Relaxed structures: HfV2O7

In HfV2O7, one Hf atom in 4 was replaced by Zr, La or Lu. All runs used one cell of 40 atoms, in which the atoms and the lattice relaxed.

HfV2O7 (Pa-3), relaxed in r2SCAN+D3(BJ)-ATM:
{"group": "Pa-3", "cell": {"a": 8.854}, "sites": [["Hf", "4a", 0, 0, 0], ["O", "4b", 0, 0, 0.5], ["O", "24d", 0.0634, 0.7033, 0.4061], ["V", "8c", 0.1149, 0.6149, 0.8851]]}

Zr substituting for Hf in HfV2O7 (Pa-3), 1 in 4, relaxed in r2SCAN:
{"group": "R-3", "cell": {"a": 12.56, "c": 15.391}, "sites": [["Hf", "9e", 0, 0.5, 0], ["O", "3b", 0, 0, 0.5], ["O", "9d", 0, 0.5, 0.5], ["O", "18f", 0.0047, 0.6499, 0.0588], ["O", "18f", 0.0158, 0.8733, 0.0781], ["O", "18f", 0.0268, 0.5844, 0.8806], ["O", "18f", 0.0589, 0.1455, 0.3494], ["V", "6c", 0, 0, 0.3854], ["V", "18f", 0.0138, 0.2575, 0.8711], ["Zr", "3a", 0, 0, 0]]}

Zr substituting for Hf in HfV2O7 (Pa-3), 1 in 4, relaxed in PBEsol:
{"group": "R-3", "cell": {"a": 12.565, "c": 15.396}, "sites": [["Hf", "9e", 0, 0.5, 0], ["O", "3b", 0, 0, 0.5], ["O", "9d", 0, 0.5, 0.5], ["O", "18f", 0.004, 0.6488, 0.0595], ["O", "18f", 0.0141, 0.8724, 0.0774], ["O", "18f", 0.0285, 0.5852, 0.881], ["O", "18f", 0.06, 0.1459, 0.3502], ["V", "6c", 0, 0, 0.3858], ["V", "18f", 0.0142, 0.2576, 0.8711], ["Zr", "3a", 0, 0, 0]]}

Zr substituting for Hf in HfV2O7 (Pa-3), 1 in 4, relaxed in r2SCAN+D3(BJ)-ATM:
{"group": "R-3", "cell": {"a": 12.533, "c": 15.358}, "sites": [["Hf", "9e", 0, 0.5, 0], ["O", "3b", 0, 0, 0.5], ["O", "9d", 0, 0.5, 0.5], ["O", "18f", 0.0053, 0.6507, 0.0581], ["O", "18f", 0.017, 0.8743, 0.0784], ["O", "18f", 0.0256, 0.5836, 0.8803], ["O", "18f", 0.0582, 0.1453, 0.3487], ["V", "6c", 0, 0, 0.3852], ["V", "18f", 0.0134, 0.2573, 0.8712], ["Zr", "3a", 0, 0, 0]]}

La substituting for Hf in HfV2O7 (Pa-3), 1 in 4, spin-polarized, relaxed in r2SCAN:
{"group": "R-3", "cell": {"a": 12.707, "c": 15.833}, "sites": [["Hf", "9e", 0, 0.5, 0], ["La", "3a", 0, 0, 0], ["O", "3b", 0, 0, 0.5], ["O", "9d", 0, 0.5, 0.5], ["O", "18f", 0.0006, 0.364, 0.9312], ["O", "18f", 0.0184, 0.5938, 0.8902], ["O", "18f", 0.0303, 0.8639, 0.0877], ["O", "18f", 0.066, 0.1445, 0.3512], ["V", "6c", 0, 0, 0.3875], ["V", "18f", 0.0135, 0.2672, 0.864]]}

La substituting for Hf in HfV2O7 (Pa-3), 1 in 4, spin-polarized, relaxed in PBEsol:
{"group": "R-3", "cell": {"a": 12.709, "c": 15.812}, "sites": [["Hf", "9e", 0, 0.5, 0], ["La", "3a", 0, 0, 0], ["O", "3b", 0, 0, 0.5], ["O", "9d", 0, 0.5, 0.5], ["O", "18f", 0.0008, 0.3643, 0.9313], ["O", "18f", 0.0202, 0.5936, 0.89], ["O", "18f", 0.0282, 0.8633, 0.0864], ["O", "18f", 0.0665, 0.145, 0.3519], ["V", "6c", 0, 0, 0.3877], ["V", "18f", 0.0139, 0.267, 0.8644]]}

La substituting for Hf in HfV2O7 (Pa-3), 1 in 4, spin-polarized, relaxed in r2SCAN+D3(BJ)-ATM:
{"group": "R-3", "cell": {"a": 12.674, "c": 15.808}, "sites": [["Hf", "9e", 0, 0.5, 0], ["La", "3a", 0, 0, 0], ["O", "3b", 0, 0, 0.5], ["O", "9d", 0, 0.5, 0.5], ["O", "18f", 0.0002, 0.3632, 0.9318], ["O", "18f", 0.017, 0.5932, 0.8901], ["O", "18f", 0.0318, 0.8654, 0.0884], ["O", "18f", 0.0659, 0.1445, 0.3506], ["V", "6c", 0, 0, 0.3873], ["V", "18f", 0.013, 0.2667, 0.864]]}

Lu substituting for Hf in HfV2O7 (Pa-3), 1 in 4, spin-polarized, relaxed in r2SCAN:
{"group": "R-3", "cell": {"a": 12.617, "c": 15.547}, "sites": [["Hf", "9e", 0, 0.5, 0], ["Lu", "3a", 0, 0, 0], ["O", "3b", 0, 0, 0.5], ["O", "9d", 0, 0.5, 0.5], ["O", "18f", 0.0031, 0.646, 0.0613], ["O", "18f", 0.02, 0.8694, 0.0808], ["O", "18f", 0.0248, 0.5862, 0.8832], ["O", "18f", 0.0615, 0.1452, 0.3502], ["V", "6c", 0, 0, 0.3862], ["V", "18f", 0.0138, 0.2601, 0.8693]]}

Lu substituting for Hf in HfV2O7 (Pa-3), 1 in 4, spin-polarized, relaxed in PBEsol:
{"group": "R-3", "cell": {"a": 12.625, "c": 15.548}, "sites": [["Hf", "9e", 0, 0.5, 0], ["Lu", "3a", 0, 0, 0], ["O", "3b", 0, 0, 0.5], ["O", "9d", 0, 0.5, 0.5], ["O", "18f", 0.0025, 0.6448, 0.0619], ["O", "18f", 0.0183, 0.8684, 0.0801], ["O", "18f", 0.0264, 0.5869, 0.8836], ["O", "18f", 0.0624, 0.1456, 0.351], ["V", "6c", 0, 0, 0.3865], ["V", "18f", 0.0143, 0.2603, 0.8692]]}

Lu substituting for Hf in HfV2O7 (Pa-3), 1 in 4, spin-polarized, relaxed in r2SCAN+D3(BJ)-ATM:
{"group": "R-3", "cell": {"a": 12.589, "c": 15.516}, "sites": [["Hf", "9e", 0, 0.5, 0], ["Lu", "3a", 0, 0, 0], ["O", "3b", 0, 0, 0.5], ["O", "9d", 0, 0.5, 0.5], ["O", "18f", 0.0037, 0.6468, 0.0606], ["O", "18f", 0.0212, 0.8705, 0.0812], ["O", "18f", 0.0235, 0.5853, 0.8829], ["O", "18f", 0.0609, 0.1451, 0.3496], ["V", "6c", 0, 0, 0.386], ["V", "18f", 0.0135, 0.2598, 0.8693]]}
